Relaxed structures: ThPd2Si2

Films of ThPd2Si2 with (100) faces were cut to different thicknesses. Each has the bulk's composition, and bare surfaces. The in-plane lattice was held at the bulk's, and all atoms relaxed.

ThPd2Si2 (I4/mmm), relaxed in LDA (our DFT code):
{"group": "I4/mmm", "cell": {"a": 4.16, "c": 9.891}, "sites": [["Pd", "4d", 0, 0.5, 0.25], ["Si", "4e", 0, 0, 0.3813], ["Th", "2a", 0, 0, 0]]}

The (100) surface of ThPd2Si2 (I4/mmm), 4.2 Å film, relaxed in r2SCAN (our DFT code):
10
Lattice="4.2185 0 0 0 10.0242 0 0 0 15.0896" pbc="T T F"
Si 2.109 1.231 6.385
Si 2.109 8.793 6.385
Pd 0 2.445 6.625
Pd 0 7.579 6.625
Th 2.109 5.012 6.878
Th 0 0 8.211
Pd 2.109 2.567 8.464
Pd 2.109 7.458 8.464
Si 0 3.781 8.705
Si 0 6.243 8.705

The (100) surface of ThPd2Si2 (I4/mmm), 4.2 Å film, relaxed in PBEsol (VASP):
10
Lattice="4.182 0 0 0 9.9825 0 0 0 15.0896" pbc="T T F"
Si 2.091 1.244 6.37
Si 2.091 8.738 6.37
Pd 0 2.454 6.625
Pd 0 7.528 6.625
Th 2.091 4.991 6.89
Th 0 0 8.199
Pd 2.091 2.537 8.465
Pd 2.091 7.445 8.465
Si 0 3.747 8.719
Si 0 6.235 8.719

The (100) surface of ThPd2Si2 (I4/mmm), 4.2 Å film, relaxed in LDA (our DFT code):
10
Lattice="4.1594 0 0 0 9.8908 0 0 0 15.0896" pbc="T T F"
Si 2.08 1.242 6.367
Si 2.08 8.648 6.367
Pd 0 2.429 6.64
Pd 0 7.462 6.64
Th 2.08 4.945 6.885
Th 0 0 8.204
Pd 2.08 2.516 8.45
Pd 2.08 7.375 8.45
Si 0 3.703 8.723
Si 0 6.188 8.723

The (100) surface of ThPd2Si2 (I4/mmm), 6.3 Å film, relaxed in r2SCAN (our DFT code):
15
Lattice="4.2185 0 0 0 10.0242 0 0 0 17.1792" pbc="T T F"
Si 2.109 1.228 6.361
Si 2.109 8.796 6.361
Pd 0 2.385 6.661
Th 2.109 5.012 6.658
Pd 0 7.639 6.661
Th 0 0 8.59
Pd 2.109 2.502 8.59
Si 0 3.828 8.59
Si 0 6.196 8.59
Pd 2.109 7.522 8.59
Pd 0 2.385 10.518
Th 2.109 5.012 10.521
Pd 0 7.639 10.518
Si 2.109 1.228 10.818
Si 2.109 8.796 10.818

The (100) surface of ThPd2Si2 (I4/mmm), 6.3 Å film, relaxed in PBEsol (VASP):
15
Lattice="4.182 0 0 0 9.9825 0 0 0 17.1792" pbc="T T F"
Si 2.091 1.228 6.377
Si 2.091 8.755 6.377
Pd 0 2.383 6.669
Th 2.091 4.991 6.668
Pd 0 7.599 6.669
Th 0 0 8.59
Pd 2.091 2.489 8.59
Si 0 3.814 8.59
Si 0 6.168 8.59
Pd 2.091 7.494 8.59
Pd 0 2.383 10.511
Th 2.091 4.991 10.511
Pd 0 7.599 10.511
Si 2.091 1.228 10.802
Si 2.091 8.755 10.802

The (100) surface of ThPd2Si2 (I4/mmm), 6.3 Å film, relaxed in LDA (our DFT code):
15
Lattice="4.1594 0 0 0 9.8908 0 0 0 17.1792" pbc="T T F"
Si 2.08 1.228 6.384
Si 2.08 8.663 6.384
Pd 0 2.359 6.689
Th 2.08 4.945 6.665
Pd 0 7.532 6.689
Th 0 0 8.59
Pd 2.08 2.473 8.59
Si 0 3.78 8.59
Si 0 6.111 8.59
Pd 2.08 7.418 8.59
Pd 0 2.359 10.49
Th 2.08 4.945 10.515
Pd 0 7.532 10.49
Si 2.08 1.228 10.795
Si 2.08 8.663 10.795

The (100) surface of ThPd2Si2 (I4/mmm), 8.4 Å film, relaxed in r2SCAN (our DFT code):
20
Lattice="4.2185 0 0 0 10.0242 0 0 0 19.2687" pbc="T T F"
Si 2.109 1.213 6.37
Si 2.109 8.811 6.37
Pd 0 2.414 6.645
Pd 0 7.61 6.645
Th 2.109 5.012 6.658
Th 0 0 8.524
Pd 2.109 2.494 8.591
Si 0 3.834 8.588
Si 0 6.19 8.588
Pd 2.109 7.53 8.591
Si 2.109 1.178 10.681
Pd 0 2.518 10.678
Th 2.109 5.012 10.745
Pd 0 7.506 10.678
Si 2.109 8.846 10.681
Th 0 0 12.611
Pd 2.109 2.598 12.624
Pd 2.109 7.426 12.624
Si 0 3.799 12.899
Si 0 6.225 12.899

The (100) surface of ThPd2Si2 (I4/mmm), 8.4 Å film, relaxed in PBEsol (VASP):
20
Lattice="4.182 0 0 0 9.9825 0 0 0 19.2687" pbc="T T F"
Si 2.091 1.221 6.393
Si 2.091 8.761 6.393
Pd 0 2.412 6.665
Th 2.091 4.991 6.681
Pd 0 7.57 6.665
Th 0 0 8.53
Pd 2.091 2.488 8.592
Si 0 3.818 8.611
Si 0 6.164 8.611
Pd 2.091 7.494 8.592
Si 2.091 1.173 10.657
Pd 0 2.503 10.677
Th 2.091 4.991 10.739
Pd 0 7.48 10.677
Si 2.091 8.81 10.657
Th 0 0 12.587
Pd 2.091 2.579 12.604
Pd 2.091 7.404 12.604
Si 0 3.77 12.876
Si 0 6.213 12.876

The (100) surface of ThPd2Si2 (I4/mmm), 8.4 Å film, relaxed in LDA (our DFT code):
20
Lattice="4.1594 0 0 0 9.8908 0 0 0 19.2687" pbc="T T F"
Si 2.08 1.22 6.411
Si 2.08 8.67 6.411
Pd 0 2.393 6.691
Th 2.08 4.945 6.689
Pd 0 7.498 6.691
Th 0 0 8.53
Pd 2.08 2.468 8.596
Si 0 3.783 8.623
Si 0 6.108 8.623
Pd 2.08 7.422 8.596
Si 2.08 1.162 10.646
Si 2.08 8.728 10.646
Pd 0 2.477 10.673
Th 2.08 4.945 10.739
Pd 0 7.414 10.673
Th 0 0 12.58
Pd 2.08 2.552 12.577
Pd 2.08 7.338 12.577
Si 0 3.725 12.857
Si 0 6.166 12.857

The (100) surface of ThPd2Si2 (I4/mmm), 10.4 Å film, relaxed in r2SCAN (our DFT code):
25
Lattice="4.2185 0 0 0 10.0242 0 0 0 21.3583" pbc="T T F"
Si 2.109 1.22 6.363
Si 2.109 8.805 6.363
Pd 0 2.396 6.627
Pd 0 7.628 6.627
Th 2.109 5.012 6.65
Th 0 0 8.534
Pd 2.109 2.488 8.577
Si 0 3.819 8.551
Si 0 6.205 8.551
Pd 2.109 7.536 8.577
Si 2.109 1.172 10.679
Pd 0 2.551 10.679
Th 2.109 5.012 10.679
Pd 0 7.473 10.679
Si 2.109 8.852 10.679
Th 0 0 12.824
Pd 2.109 2.488 12.781
Si 0 3.819 12.808
Si 0 6.205 12.808
Pd 2.109 7.536 12.781
Pd 0 2.396 14.731
Th 2.109 5.012 14.708
Pd 0 7.628 14.731
Si 2.109 1.22 14.995
Si 2.109 8.805 14.995

The (100) surface of ThPd2Si2 (I4/mmm), 10.4 Å film, relaxed in PBEsol (VASP):
25
Lattice="4.182 0 0 0 9.9825 0 0 0 21.3583" pbc="T T F"
Si 2.091 1.224 6.395
Si 2.091 8.759 6.395
Pd 0 2.397 6.656
Th 2.091 4.991 6.684
Pd 0 7.585 6.656
Th 0 0 8.552
Pd 2.091 2.476 8.588
Si 0 3.804 8.584
Si 0 6.179 8.584
Pd 2.091 7.506 8.588
Si 2.091 1.17 10.679
Pd 0 2.524 10.679
Th 2.091 4.991 10.679
Pd 0 7.458 10.679
Si 2.091 8.813 10.679
Th 0 0 12.806
Pd 2.091 2.476 12.77
Si 0 3.804 12.774
Si 0 6.179 12.774
Pd 2.091 7.506 12.77
Pd 0 2.397 14.702
Th 2.091 4.991 14.674
Pd 0 7.585 14.702
Si 2.091 1.224 14.963
Si 2.091 8.759 14.963

The (100) surface of ThPd2Si2 (I4/mmm), 10.4 Å film, relaxed in LDA (our DFT code):
25
Lattice="4.1594 0 0 0 9.8908 0 0 0 21.3583" pbc="T T F"
Si 2.08 1.224 6.418
Si 2.08 8.666 6.418
Pd 0 2.379 6.686
Th 2.08 4.945 6.696
Pd 0 7.512 6.686
Th 0 0 8.56
Pd 2.08 2.455 8.597
Si 0 3.767 8.601
Si 0 6.124 8.601
Pd 2.08 7.436 8.597
Si 2.08 1.163 10.679
Pd 0 2.496 10.679
Th 2.08 4.945 10.679
Pd 0 7.395 10.679
Si 2.08 8.728 10.679
Th 0 0 12.799
Pd 2.08 2.455 12.761
Si 0 3.767 12.757
Si 0 6.124 12.757
Pd 2.08 7.436 12.761
Pd 0 2.379 14.672
Th 2.08 4.945 14.662
Pd 0 7.512 14.672
Si 2.08 1.224 14.941
Si 2.08 8.666 14.941
